Relaxed structures: Cu2CoSnSe4

In Cu2CoSnSe4, one Sn atom in 4 was replaced by V, Ge or Bi. All runs used one cell of 32 atoms, in which the atoms and the lattice relaxed.

Cu2CoSnSe4 (I-42m), spin-polarized, relaxed in r2SCAN (our DFT code):
{"group": "I-42m", "cell": {"a": 5.661, "c": 11.282}, "sites": [["Co", "2a", 0, 0, 0], ["Cu", "4d", 0, 0.5, 0.25], ["Se", "8i", 0.2355, 0.2355, 0.1327], ["Sn", "2b", 0, 0, 0.5]]}

Cu2CoSnSe4 (I-42m), spin-polarized, relaxed in N12 (VASP):
{"group": "I-42m", "cell": {"a": 5.619, "c": 11.149}, "sites": [["Co", "2a", 0, 0, 0], ["Cu", "4d", 0, 0.5, 0.25], ["Se", "8i", 0.2295, 0.2295, 0.1311], ["Sn", "2b", 0, 0, 0.5]]}

Cu2CoSnSe4 (I-42m), spin-polarized, relaxed in LDA (our DFT code):
{"group": "I-42m", "cell": {"a": 5.533, "c": 10.943}, "sites": [["Co", "2a", 0, 0, 0], ["Cu", "4d", 0, 0.5, 0.25], ["Se", "8i", 0.2218, 0.2218, 0.1333], ["Sn", "2b", 0, 0, 0.5]]}

Cu2CoSnSe4 (I-42m), spin-polarized, relaxed in r2SCAN+rVV10 (our DFT code):
{"group": "I-42m", "cell": {"a": 5.635, "c": 11.218}, "sites": [["Co", "2a", 0, 0, 0], ["Cu", "4d", 0, 0.5, 0.25], ["Se", "8i", 0.235, 0.235, 0.133], ["Sn", "2b", 0, 0, 0.5]]}

Cu2CoSnSe4 (I-42m), spin-polarized, relaxed in HSE06 (our DFT code):
{"group": "I-42m", "cell": {"a": 5.7, "c": 11.441}, "sites": [["Co", "2a", 0, 0, 0], ["Cu", "4d", 0, 0.5, 0.25], ["Se", "8i", 0.2417, 0.2417, 0.1311], ["Sn", "2b", 0, 0, 0.5]]}

Cu2CoSnSe4 (I-42m), spin-polarized, relaxed in HISS (our DFT code):
{"group": "I-42m", "cell": {"a": 5.682, "c": 11.423}, "sites": [["Co", "2a", 0, 0, 0], ["Cu", "4d", 0, 0.5, 0.25], ["Se", "8i", 0.244, 0.244, 0.1304], ["Sn", "2b", 0, 0, 0.5]]}

V substituting for Sn in Cu2CoSnSe4 (I-42m), 1 in 4, spin-polarized, relaxed in r2SCAN (our DFT code):
{"group": "I-4m2", "cell": {"a": 7.945, "c": 22.575}, "sites": [["Co", "4e", 0, 0, 0.2485], ["Co", "4f", 0, 0.5, 0.5006], ["Cu", "16j", 0.2444, 0.2487, 0.623], ["Se", "8i", 0, 0.2335, 0.316], ["Se", "8i", 0, 0.237, 0.8176], ["Se", "8i", 0, 0.2514, 0.5615], ["Se", "8i", 0, 0.265, 0.0666], ["Sn", "2a", 0, 0, 0], ["Sn", "2c", 0, 0.5, 0.25], ["Sn", "2d", 0, 0.5, 0.75], ["V", "2b", 0, 0, 0.5]]}

V substituting for Sn in Cu2CoSnSe4 (I-42m), 1 in 4, spin-polarized, relaxed in PBEsol (VASP):
{"group": "I-4m2", "cell": {"a": 7.889, "c": 21.965}, "sites": [["Co", "4e", 0, 0, 0.2465], ["Co", "4f", 0, 0.5, 0.5008], ["Cu", "16j", 0.2445, 0.2466, 0.6228], ["Se", "8i", 0, 0.2226, 0.3155], ["Se", "8i", 0, 0.2307, 0.8192], ["Se", "8i", 0, 0.2533, 0.5594], ["Se", "8i", 0, 0.2753, 0.0665], ["Sn", "2a", 0, 0, 0], ["Sn", "2c", 0, 0.5, 0.25], ["Sn", "2d", 0, 0.5, 0.75], ["V", "2b", 0, 0, 0.5]]}

V substituting for Sn in Cu2CoSnSe4 (I-42m), 1 in 4, spin-polarized, relaxed in N12 (VASP):
{"group": "I-4m2", "cell": {"a": 7.887, "c": 22.17}, "sites": [["Co", "4e", 0, 0, 0.2468], ["Co", "4f", 0, 0.5, 0.5006], ["Cu", "16j", 0.2444, 0.2464, 0.6228], ["Se", "8i", 0, 0.2259, 0.3147], ["Se", "8i", 0, 0.2334, 0.8182], ["Se", "8i", 0, 0.2507, 0.5587], ["Se", "8i", 0, 0.2719, 0.0656], ["Sn", "2a", 0, 0, 0], ["Sn", "2c", 0, 0.5, 0.25], ["Sn", "2d", 0, 0.5, 0.75], ["V", "2b", 0, 0, 0.5]]}

V substituting for Sn in Cu2CoSnSe4 (I-42m), 1 in 4, spin-polarized, relaxed in LDA (our DFT code):
{"group": "I-4m2", "cell": {"a": 7.781, "c": 21.646}, "sites": [["Co", "4e", 0, 0, 0.2462], ["Co", "4f", 0, 0.5, 0.5014], ["Cu", "16j", 0.2447, 0.2464, 0.6227], ["Se", "8i", 0, 0.217, 0.3157], ["Se", "8i", 0, 0.2276, 0.8195], ["Se", "8i", 0, 0.2542, 0.5587], ["Se", "8i", 0, 0.2795, 0.0665], ["Sn", "2a", 0, 0, 0], ["Sn", "2c", 0, 0.5, 0.25], ["Sn", "2d", 0, 0.5, 0.75], ["V", "2b", 0, 0, 0.5]]}

V substituting for Sn in Cu2CoSnSe4 (I-42m), 1 in 4, spin-polarized, relaxed in r2SCAN+rVV10 (our DFT code):
{"group": "I-4m2", "cell": {"a": 7.907, "c": 22.454}, "sites": [["Co", "4e", 0, 0, 0.2484], ["Co", "4f", 0, 0.5, 0.5006], ["Cu", "16j", 0.2445, 0.2487, 0.6231], ["Se", "8i", 0, 0.2329, 0.3161], ["Se", "8i", 0, 0.2366, 0.8178], ["Se", "8i", 0, 0.2517, 0.5615], ["Se", "8i", 0, 0.2656, 0.0667], ["Sn", "2a", 0, 0, 0], ["Sn", "2c", 0, 0.5, 0.25], ["Sn", "2d", 0, 0.5, 0.75], ["V", "2b", 0, 0, 0.5]]}

Ge substituting for Sn in Cu2CoSnSe4 (I-42m), 1 in 4, spin-polarized, relaxed in r2SCAN (our DFT code):
{"group": "I-4m2", "cell": {"a": 7.963, "c": 22.481}, "sites": [["Co", "4e", 0, 0, 0.2477], ["Co", "4f", 0, 0.5, 0.0002], ["Cu", "16j", 0.2458, 0.2474, 0.6235], ["Ge", "2b", 0, 0, 0.5], ["Se", "8i", 0, 0.2333, 0.3156], ["Se", "8i", 0, 0.2386, 0.8184], ["Se", "8i", 0, 0.2513, 0.5622], ["Se", "8i", 0, 0.2648, 0.0666], ["Sn", "2a", 0, 0, 0], ["Sn", "2c", 0, 0.5, 0.25], ["Sn", "2d", 0, 0.5, 0.75]]}

Ge substituting for Sn in Cu2CoSnSe4 (I-42m), 1 in 4, spin-polarized, relaxed in PBEsol (VASP):
{"group": "I-4m2", "cell": {"a": 7.893, "c": 22.078}, "sites": [["Co", "4e", 0, 0, 0.2478], ["Co", "4f", 0, 0.5, 0.5007], ["Cu", "16j", 0.2465, 0.2477, 0.6236], ["Ge", "2b", 0, 0, 0.5], ["Se", "8i", 0, 0.2245, 0.3158], ["Se", "8i", 0, 0.229, 0.8184], ["Se", "8i", 0, 0.2609, 0.5623], ["Se", "8i", 0, 0.2751, 0.0664], ["Sn", "2a", 0, 0, 0], ["Sn", "2c", 0, 0.5, 0.25], ["Sn", "2d", 0, 0.5, 0.75]]}

Ge substituting for Sn in Cu2CoSnSe4 (I-42m), 1 in 4, spin-polarized, relaxed in N12 (VASP):
{"group": "I-4m2", "cell": {"a": 7.901, "c": 22.24}, "sites": [["Co", "4e", 0, 0, 0.2479], ["Co", "4f", 0, 0.5, 0.5001], ["Cu", "16j", 0.2463, 0.2474, 0.6236], ["Ge", "2b", 0, 0, 0.5], ["Se", "8i", 0, 0.2276, 0.3149], ["Se", "8i", 0, 0.2322, 0.8174], ["Se", "8i", 0, 0.2573, 0.5616], ["Se", "8i", 0, 0.2711, 0.0657], ["Sn", "2a", 0, 0, 0], ["Sn", "2c", 0, 0.5, 0.25], ["Sn", "2d", 0, 0.5, 0.75]]}

Ge substituting for Sn in Cu2CoSnSe4 (I-42m), 1 in 4, spin-polarized, relaxed in LDA (our DFT code):
{"group": "I-4m2", "cell": {"a": 7.782, "c": 21.815}, "sites": [["Co", "4e", 0, 0, 0.2481], ["Co", "4f", 0, 0.5, 0.5009], ["Cu", "16j", 0.2468, 0.2479, 0.6236], ["Ge", "2b", 0, 0, 0.5], ["Se", "8i", 0, 0.2203, 0.3161], ["Se", "8i", 0, 0.2247, 0.8185], ["Se", "8i", 0, 0.265, 0.5624], ["Se", "8i", 0, 0.2795, 0.0665], ["Sn", "2a", 0, 0, 0], ["Sn", "2c", 0, 0.5, 0.25], ["Sn", "2d", 0, 0.5, 0.75]]}

Ge substituting for Sn in Cu2CoSnSe4 (I-42m), 1 in 4, spin-polarized, relaxed in r2SCAN+rVV10 (our DFT code):
{"group": "I-4m2", "cell": {"a": 7.927, "c": 22.356}, "sites": [["Co", "4e", 0, 0, 0.2475], ["Co", "4f", 0, 0.5, 0.0002], ["Cu", "16j", 0.2457, 0.2473, 0.6235], ["Ge", "2b", 0, 0, 0.5], ["Se", "8i", 0, 0.2328, 0.3157], ["Se", "8i", 0, 0.2382, 0.8186], ["Se", "8i", 0, 0.2519, 0.5623], ["Se", "8i", 0, 0.2652, 0.0668], ["Sn", "2a", 0, 0, 0], ["Sn", "2c", 0, 0.5, 0.25], ["Sn", "2d", 0, 0.5, 0.75]]}

Ge substituting for Sn in Cu2CoSnSe4 (I-42m), 1 in 4, spin-polarized, relaxed in HSE06 (our DFT code):
{"group": "I-4m2", "cell": {"a": 8.019, "c": 22.804}, "sites": [["Co", "4e", 0, 0, 0.2477], ["Co", "4f", 0, 0.5, 0.0007], ["Cu", "16j", 0.2455, 0.2472, 0.6236], ["Ge", "2b", 0, 0, 0.5], ["Se", "8i", 0, 0.2392, 0.3149], ["Se", "8i", 0, 0.2445, 0.8175], ["Se", "8i", 0, 0.2454, 0.5615], ["Se", "8i", 0, 0.2582, 0.066], ["Sn", "2a", 0, 0, 0], ["Sn", "2c", 0, 0.5, 0.25], ["Sn", "2d", 0, 0.5, 0.75]]}

Ge substituting for Sn in Cu2CoSnSe4 (I-42m), 1 in 4, spin-polarized, relaxed in HISS (our DFT code):
{"group": "I-4m2", "cell": {"a": 7.995, "c": 22.74}, "sites": [["Co", "4e", 0, 0, 0.2475], ["Co", "4f", 0, 0.5, 0.0007], ["Cu", "16j", 0.2454, 0.2469, 0.6236], ["Ge", "2b", 0, 0, 0.5], ["Se", "8i", 0, 0.2411, 0.3144], ["Se", "8i", 0, 0.2425, 0.5609], ["Se", "8i", 0, 0.2467, 0.8173], ["Se", "8i", 0, 0.2564, 0.0657], ["Sn", "2a", 0, 0, 0], ["Sn", "2c", 0, 0.5, 0.25], ["Sn", "2d", 0, 0.5, 0.75]]}

Bi substituting for Sn in Cu2CoSnSe4 (I-42m), 1 in 4, spin-polarized, relaxed in r2SCAN (our DFT code):
{"group": "I-4m2", "cell": {"a": 8.045, "c": 22.599}, "sites": [["Bi", "2b", 0, 0, 0.5], ["Co", "4e", 0, 0, 0.2524], ["Co", "4f", 0, 0.5, 0.5008], ["Cu", "16j", 0.2474, 0.2481, 0.8743], ["Se", "8i", 0, 0.2317, 0.8144], ["Se", "8i", 0, 0.2375, 0.3172], ["Se", "8i", 0, 0.265, 0.066], ["Se", "8i", 0, 0.2793, 0.5708], ["Sn", "2a", 0, 0, 0], ["Sn", "2c", 0, 0.5, 0.25], ["Sn", "2d", 0, 0.5, 0.75]]}

Bi substituting for Sn in Cu2CoSnSe4 (I-42m), 1 in 4, spin-polarized, relaxed in PBEsol (VASP):
{"group": "I-4m2", "cell": {"a": 7.967, "c": 22.17}, "sites": [["Bi", "2b", 0, 0, 0.5], ["Co", "4e", 0, 0, 0.252], ["Co", "4f", 0, 0.5, 0.5004], ["Cu", "16j", 0.2478, 0.2481, 0.1259], ["Se", "8i", 0, 0.2233, 0.8147], ["Se", "8i", 0, 0.2275, 0.3172], ["Se", "8i", 0, 0.2747, 0.0661], ["Se", "8i", 0, 0.2874, 0.5701], ["Sn", "2a", 0, 0, 0], ["Sn", "2c", 0, 0.5, 0.25], ["Sn", "2d", 0, 0.5, 0.75]]}

Bi substituting for Sn in Cu2CoSnSe4 (I-42m), 1 in 4, spin-polarized, relaxed in N12 (VASP):
{"group": "I-4m2", "cell": {"a": 7.97, "c": 22.378}, "sites": [["Bi", "2b", 0, 0, 0.5], ["Co", "4e", 0, 0, 0.2522], ["Co", "4f", 0, 0.5, 0.5008], ["Cu", "16j", 0.2474, 0.2478, 0.126], ["Se", "8i", 0, 0.2259, 0.8136], ["Se", "8i", 0, 0.231, 0.3163], ["Se", "8i", 0, 0.2717, 0.065], ["Se", "8i", 0, 0.2859, 0.5695], ["Sn", "2a", 0, 0, 0], ["Sn", "2c", 0, 0.5, 0.25], ["Sn", "2d", 0, 0.5, 0.75]]}

Bi substituting for Sn in Cu2CoSnSe4 (I-42m), 1 in 4, spin-polarized, relaxed in LDA (our DFT code) (doubtful):
{"group": "I-4m2", "cell": {"a": 7.856, "c": 21.877}, "sites": [["Bi", "2b", 0, 0, 0.5], ["Co", "4e", 0, 0, 0.2518], ["Co", "4f", 0, 0.5, 0.5001], ["Cu", "16j", 0.2479, 0.2481, 0.1257], ["Se", "8i", 0, 0.2194, 0.8151], ["Se", "8i", 0, 0.223, 0.3175], ["Se", "8i", 0, 0.2785, 0.0663], ["Se", "8i", 0, 0.2913, 0.5698], ["Sn", "2a", 0, 0, 0], ["Sn", "2c", 0, 0.5, 0.25], ["Sn", "2d", 0, 0.5, 0.75]]}

Bi substituting for Sn in Cu2CoSnSe4 (I-42m), 1 in 4, spin-polarized, relaxed in r2SCAN+rVV10 (our DFT code):
{"group": "I-4m2", "cell": {"a": 8.008, "c": 22.466}, "sites": [["Bi", "2b", 0, 0, 0.5], ["Co", "4e", 0, 0, 0.2526], ["Co", "4f", 0, 0.5, 0.5007], ["Cu", "16j", 0.2473, 0.248, 0.8742], ["Se", "8i", 0, 0.231, 0.8145], ["Se", "8i", 0, 0.237, 0.3174], ["Se", "8i", 0, 0.2655, 0.0662], ["Se", "8i", 0, 0.2799, 0.5709], ["Sn", "2a", 0, 0, 0], ["Sn", "2c", 0, 0.5, 0.25], ["Sn", "2d", 0, 0.5, 0.75]]}
